Relaxed structures: Fe2Ni

One point defect at a time was put into strained Fe2Ni: Fe vacancy; Ni vacancy. The perfect cell has 27 atoms. Its lattice was held, and the atoms relaxed.

Fe2Ni (I4/mmm), under -0.5% of biaxial strain in the (001) plane, spin-polarized, relaxed in LDA (VASP):
{"group": "I4/mmm", "cell": {"a": 2.387, "c": 10.882}, "sites": [["Fe", "4e", 0, 0, 0.3367], ["Ni", "2a", 0, 0, 0]]}

A neutral Fe vacancy in Fe2Ni (I4/mmm), under -0.5% of biaxial strain in the (001) plane, 27-atom cell, spin-polarized, relaxed in LDA (VASP):
{"group": "I4mm", "cell": {"a": 7.16, "c": 10.882}, "sites": [["Fe", "2a", 0, 0, 0.6696], ["Fe", "8c", 0.1655, 0.1655, 0.1704], ["Fe", "8c", 0.1679, 0.1679, 0.4973], ["Fe", "8d", 0, 0.3185, 0.9975], ["Fe", "8d", 0, 0.3345, 0.6677], ["Ni", "2a", 0, 0, 0.335], ["Ni", "8c", 0.166, 0.166, 0.831], ["Ni", "8d", 0, 0.3345, 0.3359]]}

A neutral Ni vacancy in Fe2Ni (I4/mmm), under -0.5% of biaxial strain in the (001) plane, 27-atom cell, spin-polarized, relaxed in LDA (VASP):
{"group": "I4/mmm", "cell": {"a": 7.16, "c": 10.882}, "sites": [["Fe", "4e", 0, 0, 0.3368], ["Fe", "16m", 0.1645, 0.1645, 0.1612], ["Fe", "16n", 0, 0.3327, 0.3362], ["Ni", "8h", 0.1675, 0.1675, 0.5], ["Ni", "8i", 0, 0.3302, 0]]}
